Sc5In3Se12 (P312)

Sc5In3Se12 was derived from Sc2Se3 (P-31c) by replacing 37.5% of the Sc by In in an ordered pattern.

Method
We optimised the atoms and lattice with plane-wave r2SCAN in VASP, keeping the symmetry. We then ran the hybrid HSE06 (VASP) on the result. For comparison we relaxed it with PBEsol (VASP) and the machine-learned potential PET-OMat-S.

Computing times, on virtual CPUs of a shared Intel Xeon server
Method | k-points | One run
r2SCAN (VASP) | 6×6×3 | not given
r2SCAN (GPAW) | 6×6×3 | 2 h on 8 CPUs
PBEsol (VASP) | 6×6×3 | not given
HSE06 (VASP) | 3×3×2 | not given
PET-OMat-S | n/a | under 1 s on 1 CPU
One run is the wall time to compute the 20-atom cell from scratch, at fixed geometry with those k-points, plus any analysis of its bands, orbitals and charges, which differs between methods.

Structure
The crystal is trigonal, P312 (No. 149), with a = 6.765 Å, c = 12.865 Å. Its sites are In 2g (0, 0, 0.2443), 1f (2/3, 1/3, 1/2); Sc 1c (1/3, 2/3, 0), 2h (1/3, 2/3, 0.2654), 2i (2/3, 1/3, 0.2363); Se 6l (0.3333, 0.3494, 0.1285), 6l (0.3416, 0.0138, 0.3684).

Properties
Property | Method and value
Band gap (eV) | r2SCAN gives 1.08, HSE06 gives 1.44, PBEsol gives 0.60
Formation energy (eV/atom) | r2SCAN gives −1.435, PBEsol gives −1.202, PET-OMat-S gives −1.199
Volume per atom (Å³) | r2SCAN gives 25.50, PBEsol gives 24.69, PET-OMat-S gives 26.01
Bulk modulus (GPa) | PET-OMat-S gives 41
Harmonic-mean electron mass (m_e) | r2SCAN gives 0.232
Harmonic-mean hole mass (m_e) | r2SCAN gives 0.39

In r2SCAN the gap is direct; the valence edge is mainly Se p; the conduction edge is mainly In s and Se p.

Stability
At 0 K, PET-OMat-S finds no imaginary vibration in a supercell of 80 atoms. Its r2SCAN energy of mixing from Sc2Se3 and In2Se3 in the P-31c structure is +26 meV/atom.